Au3AgIn3Sn2 (C2221)

Au3AgIn3Sn2 was modelled from Au3AgIn3Sb2 (I-4m2; itself made from AuIn2 by substitution) by rearranging the Ag and Sb atoms into a pattern of space group C2221, then replacing Sb by Sn.

Our DFT code relaxed the cell in r2SCAN, with our DFT code's soft PAW datasets, plane waves to 500 eV, Gaussian smearing of 0.1 eV. A copy was also relaxed with the machine-learned potential SevenNet-0.

Computing times, on virtual CPUs of a shared AMD EPYC server
Method | k-points | One run
r2SCAN (our DFT code) | 5×5×5 | 2.9 min on 2 CPUs
r2SCAN (VASP) | 5×5×5 | not given
r2SCAN+SOC (our DFT code) | 5×5×5 | 2.3 min on 8 CPUs
HSE06 (our DFT code) | 5×5×5 | 2.3 min on 16 CPUs
SevenNet-0 | n/a | under 1 s on 1 CPU
One run is the wall time to compute the 18-atom cell from scratch, at fixed geometry with those k-points, plus any analysis of its bands, orbitals and charges, which differs between methods.

The density of states is a broadened average over interpolated bands, and can be 20% or more from the value at the Fermi level itself.

Method | Formation energy (eV/atom) | Volume per atom (Å³) | Bulk modulus (GPa) | Density of states within 0.4 eV of E_F (states/eV per atom)
r2SCAN | −0.180 | 23.45 | n/a | 0.35
SevenNet-0 | −0.187 | 24.70 | 54 | n/a

It has no band gap in r2SCAN. It has none in HSE06 either.

At 0 K, SevenNet-0 finds no imaginary vibration in a supercell of 72 atoms.

The crystal is orthorhombic (C2221). Its primitive cell in POSCAR format:
Au3AgIn3Sn2
1.0
-2.1517 6.2328 0
0 0 -6.597
-8.0982 -6.2834 0
Ag Sn In Au
2 4 6 6
Direct
0.501 0.25 0.502
0.3323 0.75 0.1647
0 0.75 0.5001
0.8333 0.25 0.1666
0.1684 0.25 0.8367
0.665 0.75 0.83
0.0018 0.25 0.5037
0.4924 0.75 0.4849
0.6563 0.25 0.8127
0.177 0.75 0.854
0.3409 0.25 0.1818
0.8315 0.75 0.163
0.9935 0.011 0.0002
0.5067 0.489 0.0002
0.6742 0 0.3333
0.1591 0.5 0.3333
0.8398 0.511 0.6664
0.3266 0.989 0.6664